Relaxed structures: SnGe3

Films of SnGe3 with (11-20) faces were cut to different thicknesses. Each has the bulk's composition, and bare surfaces. The in-plane lattice was held at the bulk's, and all atoms relaxed.

SnGe3 (R-3), relaxed in r2SCAN:
{"group": "R-3", "cell": {"a": 10.396, "c": 6.066}, "sites": [["Ge", "18f", 0.0367, 0.2765, 0.2742], ["Sn", "6c", 0, 0, 0.2365]]}

SnGe3 (R-3), relaxed in PBEsol:
{"group": "R-3", "cell": {"a": 10.349, "c": 6.039}, "sites": [["Ge", "18f", 0.036, 0.2761, 0.2705], ["Sn", "6c", 0, 0, 0.2396]]}

The (11-20) surface of SnGe3 (R-3), 5.2 Å film, relaxed in r2SCAN:
8
Lattice="6.0662 0 0 -2.0221 6.0018 0 0 0 18.0058" pbc="T T F"
Ge -0.402 4.448 6.684
Ge 3.298 0.093 7.76
Ge 3.674 5.407 7.994
Sn 3.502 2.683 8.817
Sn 0.542 3.319 9.189
Ge 0.371 0.595 10.012
Ge 0.746 5.908 10.246
Ge 4.446 1.554 11.322

The (11-20) surface of SnGe3 (R-3), 5.2 Å film, relaxed in PBEsol:
8
Lattice="6.0385 0 0 -2.0128 5.9752 0 0 0 18.0058" pbc="T T F"
Ge -0.433 4.323 6.701
Ge 3.263 0.013 7.74
Ge 3.668 5.38 7.993
Sn 3.488 2.616 8.774
Sn 0.537 3.36 9.232
Ge 0.358 0.595 10.013
Ge 0.763 5.963 10.266
Ge 4.459 1.653 11.305

The (11-20) surface of SnGe3 (R-3), 10.3 Å film, relaxed in r2SCAN:
16
Lattice="6.0662 0 0 -2.0221 6.0018 0 0 0 23.1803" pbc="T T F"
Ge -0.294 4.662 6.787
Ge 3.351 0.248 7.948
Ge 3.683 5.438 8.035
Sn 3.294 2.862 8.792
Sn 0.339 2.99 9.135
Ge 0.354 0.431 10.174
Ge 0.632 5.438 10.247
Ge 3.636 2.657 11.473
Ge 4.453 0.344 11.707
Ge -0.632 3.565 12.933
Ge 1.668 2.57 13.006
Sn 1.683 0.011 14.045
Sn 4.794 0.139 14.388
Ge 2.384 3.565 15.146
Ge 4.738 2.753 15.233
Ge 0.294 4.341 16.394

The (11-20) surface of SnGe3 (R-3), 10.3 Å film, relaxed in PBEsol:
16
Lattice="6.0385 0 0 -2.0128 5.9752 0 0 0 23.1803" pbc="T T F"
Ge -0.302 4.521 6.874
Ge 3.334 0.17 7.998
Ge 3.701 5.428 8.095
Sn 3.243 2.817 8.715
Sn 0.303 2.922 9.245
Ge 0.38 0.384 10.284
Ge 0.672 5.378 10.325
Ge 3.61 2.645 11.378
Ge 4.441 0.342 11.802
Ge 1.633 2.603 12.896
Ge -0.672 3.585 12.855
Sn 1.71 0.065 13.936
Sn 4.808 0.171 14.465
Ge 2.338 3.535 15.085
Ge 4.717 2.817 15.182
Ge 0.302 4.442 16.306

The (11-20) surface of SnGe3 (R-3), 15.5 Å film, relaxed in r2SCAN:
24
Lattice="6.0662 0 0 -2.0221 6.0018 0 0 0 28.3548" pbc="T T F"
Ge -0.278 4.729 6.595
Ge 3.373 0.102 8.011
Ge 3.733 5.3 8.074
Sn 0.423 2.966 8.744
Sn 3.348 2.753 8.962
Ge 0.389 0.47 10.119
Ge 0.557 5.254 10.418
Ge 3.702 2.579 11.627
Ge 4.5 0.26 11.65
Ge -0.323 3.856 12.349
Ge 1.692 2.524 13.09
Sn 1.459 0.007 14.013
Sn 2.585 5.995 14.341
Ge 2.353 3.478 15.265
Ge 4.367 2.146 16.006
Ge 0.342 3.423 16.728
Ge -0.456 5.742 16.704
Ge 3.487 0.748 17.937
Ge 3.655 5.532 18.236
Sn 0.696 3.249 19.392
Sn 3.621 3.036 19.611
Ge 0.311 0.702 20.281
Ge 0.671 5.9 20.344
Ge 4.322 1.273 21.76

The (11-20) surface of SnGe3 (R-3), 15.5 Å film, relaxed in PBEsol:
24
Lattice="6.0385 0 0 -2.0128 5.9752 0 0 0 28.3548" pbc="T T F"
Ge -0.246 4.719 6.642
Ge 3.418 0.113 8.042
Ge 3.806 5.329 8.175
Sn 0.432 2.94 8.748
Sn 3.365 2.749 8.98
Ge 0.503 0.54 10.238
Ge 0.656 5.22 10.408
Ge 3.696 2.512 11.627
Ge 4.564 0.197 11.712
Ge -0.329 3.833 12.301
Ge 1.681 2.527 13.072
Sn 1.476 0.003 13.949
Sn 2.55 5.972 14.406
Ge 2.344 3.448 15.283
Ge 4.354 2.142 16.054
Ge -0.538 5.778 16.643
Ge 0.33 3.463 16.728
Ge 3.37 0.756 17.947
Ge 3.522 5.435 18.117
Sn 0.66 3.226 19.375
Sn 3.594 3.035 19.607
Ge 0.22 0.647 20.18
Ge 0.607 5.862 20.313
Ge 4.272 1.256 21.713
